Relaxed structures: La2BiO2

In La2BiO2, one Bi atom in 5 was replaced by Ag or Cd. All runs used one cell of 25 atoms, in which the atoms and the lattice relaxed.

La2BiO2 (I4/mmm), relaxed in r2SCAN+rVV10+SOC:
{"group": "I4/mmm", "cell": {"a": 4.074, "c": 13.966}, "sites": [["Bi", "2a", 0, 0, 0], ["La", "4e", 0, 0, 0.3366], ["O", "4d", 0, 0.5, 0.25]]}

Ag substituting for Bi in La2BiO2 (I4/mmm), 1 in 5, relaxed in r2SCAN:
{"group": "I4/m", "cell": {"a": 9.157, "c": 13.908}, "sites": [["Ag", "2a", 0, 0, 0], ["Bi", "8h", 0.1001, 0.3062, 0.5], ["La", "4e", 0, 0, 0.3356], ["La", "16i", 0.1025, 0.3028, 0.163], ["O", "4d", 0, 0.5, 0.25], ["O", "16i", 0.0987, 0.8007, 0.2471]]}

Ag substituting for Bi in La2BiO2 (I4/mmm), 1 in 5, relaxed in PBEsol:
{"group": "I4/m", "cell": {"a": 9.062, "c": 13.715}, "sites": [["Ag", "2a", 0, 0, 0], ["Bi", "8h", 0.0992, 0.3077, 0.5], ["La", "4e", 0, 0, 0.3367], ["La", "16i", 0.1023, 0.3023, 0.1625], ["O", "4d", 0, 0.5, 0.25], ["O", "16i", 0.0988, 0.8007, 0.2476]]}

Ag substituting for Bi in La2BiO2 (I4/mmm), 1 in 5, relaxed in HSE06:
{"group": "I4/m", "cell": {"a": 9.138, "c": 13.941}, "sites": [["Ag", "2a", 0, 0, 0], ["Bi", "8h", 0.097, 0.3083, 0.5], ["La", "4e", 0, 0, 0.3346], ["La", "16i", 0.1028, 0.303, 0.1638], ["O", "4d", 0, 0.5, 0.25], ["O", "16i", 0.0987, 0.8007, 0.2471]]}

Ag substituting for Bi in La2BiO2 (I4/mmm), 1 in 5, relaxed in HSE12s:
{"group": "I4/m", "cell": {"a": 9.133, "c": 13.953}, "sites": [["Ag", "2a", 0, 0, 0], ["Bi", "8h", 0.0987, 0.3078, 0.5], ["La", "4e", 0, 0, 0.3343], ["La", "16i", 0.1028, 0.3031, 0.1642], ["O", "4d", 0, 0.5, 0.25], ["O", "16i", 0.0986, 0.8007, 0.2471]]}

Cd substituting for Bi in La2BiO2 (I4/mmm), 1 in 5, relaxed in r2SCAN:
{"group": "I4/m", "cell": {"a": 9.197, "c": 13.853}, "sites": [["Bi", "8h", 0.111, 0.3046, 0.5], ["Cd", "2a", 0, 0, 0], ["La", "4e", 0, 0, 0.3355], ["La", "16i", 0.1043, 0.3051, 0.1633], ["O", "4d", 0, 0.5, 0.25], ["O", "16i", 0.0978, 0.8012, 0.2457]]}

Cd substituting for Bi in La2BiO2 (I4/mmm), 1 in 5, relaxed in PBEsol:
{"group": "I4/m", "cell": {"a": 9.097, "c": 13.665}, "sites": [["Bi", "8h", 0.1078, 0.3036, 0.5], ["Cd", "2a", 0, 0, 0], ["La", "4e", 0, 0, 0.3359], ["La", "16i", 0.1042, 0.3049, 0.1625], ["O", "4d", 0, 0.5, 0.25], ["O", "16i", 0.098, 0.801, 0.2455]]}

Cd substituting for Bi in La2BiO2 (I4/mmm), 1 in 5, relaxed in r2SCAN+rVV10+SOC:
{"group": "I4/m", "cell": {"a": 9.176, "c": 13.652}, "sites": [["Bi", "8h", 0.1118, 0.3042, 0.5], ["Cd", "2a", 0, 0, 0], ["La", "4e", 0, 0, 0.3366], ["La", "16i", 0.1041, 0.305, 0.1622], ["O", "4d", 0, 0.5, 0.25], ["O", "16i", 0.0979, 0.8013, 0.2456]]}

Cd substituting for Bi in La2BiO2 (I4/mmm), 1 in 5, relaxed in HSE06:
{"group": "I4/m", "cell": {"a": 9.172, "c": 13.883}, "sites": [["Bi", "8h", 0.11, 0.3046, 0.5], ["Cd", "2a", 0, 0, 0], ["La", "4e", 0, 0, 0.3347], ["La", "16i", 0.1044, 0.3053, 0.164], ["O", "4d", 0, 0.5, 0.25], ["O", "16i", 0.0978, 0.8011, 0.2457]]}

Cd substituting for Bi in La2BiO2 (I4/mmm), 1 in 5, relaxed in HSE12s:
{"group": "I4/m", "cell": {"a": 9.164, "c": 13.899}, "sites": [["Bi", "8h", 0.1103, 0.3047, 0.5], ["Cd", "2a", 0, 0, 0], ["La", "4e", 0, 0, 0.3344], ["La", "16i", 0.1043, 0.3052, 0.1643], ["O", "4d", 0, 0.5, 0.25], ["O", "16i", 0.0978, 0.8011, 0.2457]]}
